Relaxed structures: RuAsSe

Films of RuAsSe were cut with (001), (010), (100) or (110) faces. Each has the bulk's composition, and bare surfaces. Indices refer to the conventional cell of the ordered crystal (P21/c). The in-plane lattice was held at the bulk's, and all atoms relaxed.

The (010) surface of RuAsSe (P21/c), 9.1 Å film, relaxed in r2SCAN:
18
Lattice="6.172 0.0133 0 -2.3453 5.6351 0 0 0 20.6661" pbc="T T F"
As 2.872 2.166 6.549
Se -0.806 4.646 6.465
Ru 0.807 1.162 7.406
Ru 3.144 4.406 7.429
Se 4.639 0.936 8.016
As 0.823 3.616 8.057
As 3.928 3.632 9.521
Se 1.579 0.9 9.569
Ru 3.826 1.291 10.347
Ru 0 4.357 10.319
As -0.102 2.016 11.145
Se 2.248 4.748 11.097
As 3.003 2.032 12.609
Se -0.813 4.713 12.65
Ru 0.682 1.243 13.237
Ru 3.02 4.487 13.261
As 0.954 3.483 14.117
Se 4.633 1.003 14.201

The (010) surface of RuAsSe (P21/c), 9.1 Å film, relaxed in PBEsol:
18
Lattice="6.1365 -0.0001 0 -2.344 5.5904 0 0 0 20.6661" pbc="T T F"
Se -0.819 4.616 6.477
As 2.827 2.151 6.572
Ru 0.78 1.145 7.419
Ru 3.115 4.375 7.439
Se 4.594 0.926 8.035
As 0.812 3.584 8.078
As 3.91 3.588 9.511
Se 1.558 0.89 9.571
Ru 3.792 1.268 10.347
Ru 0 4.322 10.319
Se 2.234 4.701 11.095
As -0.118 2.003 11.155
As 2.981 2.006 12.588
Se -0.801 4.665 12.631
Ru 0.678 1.215 13.227
Ru 3.012 4.445 13.247
As 0.966 3.439 14.095
Se 4.611 0.974 14.189

The (100) surface of RuAsSe (P21/c), 11.2 Å film, relaxed in r2SCAN:
24
Lattice="6.0882 0 0 0 6.172 0 0 0 22.5658" pbc="T T F"
As 0.842 0.802 6.621
As 2.202 3.888 6.621
Ru 0.092 2.945 7.279
Ru 2.952 6.031 7.279
Se 3.84 2.163 7.447
Se 5.293 5.249 7.447
Se 0.792 2.282 9.41
Se 2.252 5.368 9.41
Ru 3.073 1.471 9.731
Ru 6.059 4.557 9.731
As 5.296 0.63 10.459
As 3.837 3.716 10.459
As 2.251 1.556 12.107
As 0.793 4.642 12.107
Ru 0.029 0.714 12.835
Ru 3.015 3.8 12.835
Se 5.296 2.99 13.155
Se 3.836 6.076 13.155
Se 0.795 0.023 15.119
Se 2.249 3.109 15.119
Ru 5.996 2.327 15.287
Ru 3.136 5.413 15.287
As 3.886 1.383 15.945
As 5.246 4.469 15.945

The (100) surface of RuAsSe (P21/c), 11.2 Å film, relaxed in PBEsol:
24
Lattice="6.0479 0 0 0 6.1365 0 0 0 22.5658" pbc="T T F"
As 0.851 0.83 6.676
As 2.173 3.898 6.676
Ru 0.08 2.96 7.312
Ru 2.944 6.029 7.312
Se 3.823 2.17 7.482
Se 5.249 5.239 7.482
Se 0.794 2.27 9.431
Se 2.23 5.338 9.431
Ru 3.052 1.461 9.74
Ru 6.02 4.529 9.74
As 5.249 0.618 10.468
As 3.823 3.687 10.468
As 2.225 1.555 12.097
As 0.799 4.623 12.097
Ru 0.028 0.712 12.826
Ru 2.996 3.78 12.826
Se 5.254 2.971 13.135
Se 3.818 6.04 13.135
Se 0.799 0.003 15.084
Se 2.225 3.071 15.084
Ru 5.968 2.281 15.254
Ru 3.104 5.349 15.254
As 3.875 1.343 15.89
As 5.197 4.412 15.89

The (110) surface of RuAsSe (P21/c), 8.2 Å film, relaxed in r2SCAN:
24
Lattice="6.172 0.009 0 -2.3453 8.2958 0 0 0 20.9546" pbc="T T F"
Se -0.405 7.042 6.423
Se -1.009 3.596 6.977
As 0.763 1.954 7.524
Ru 1.589 7.165 7.619
Ru 2.896 2.947 7.736
As 3.953 6.624 8.104
As 3.64 0.941 8.604
Ru 5.908 0.474 9.214
Ru 4.703 4.609 9.255
As 0.672 5.859 9.399
Se 2.416 3.974 9.756
Se 1.981 0.527 10.436
Se -0.519 2.648 10.518
Se 2.872 7.505 11.199
As -1.556 5.611 11.556
Ru 1.725 2.71 11.74
Ru 0.585 6.871 11.7
As 3.994 2.242 12.35
As 1.335 4.855 12.851
Ru 4.738 0.237 13.219
Ru 3.7 4.315 13.336
As 0.699 1.221 13.43
Se 0.126 7.875 13.977
Se -0.479 4.429 14.531

The (110) surface of RuAsSe (P21/c), 8.2 Å film, relaxed in PBEsol:
24
Lattice="6.1365 -0.0001 0 -2.344 8.2359 0 0 0 20.9546" pbc="T T F"
Se -0.385 6.983 6.453
Se -0.994 3.606 7.007
As 0.787 1.942 7.552
Ru 1.59 7.111 7.643
Ru 2.903 2.954 7.754
As 3.931 6.552 8.121
As 3.631 0.952 8.61
Ru 5.892 0.464 9.214
Ru 4.678 4.549 9.269
As 0.654 5.827 9.403
Se 2.396 3.943 9.78
Se 1.956 0.527 10.447
Se -0.508 2.621 10.507
Se 2.845 7.441 11.175
As -1.549 5.557 11.552
Ru 1.694 2.684 11.74
Ru 0.563 6.835 11.686
As 3.955 2.197 12.345
As 1.31 4.832 12.834
Ru 4.682 0.194 13.201
Ru 3.651 4.273 13.312
As 0.662 1.207 13.402
Se 0.098 7.778 13.948
Se -0.51 4.401 14.502
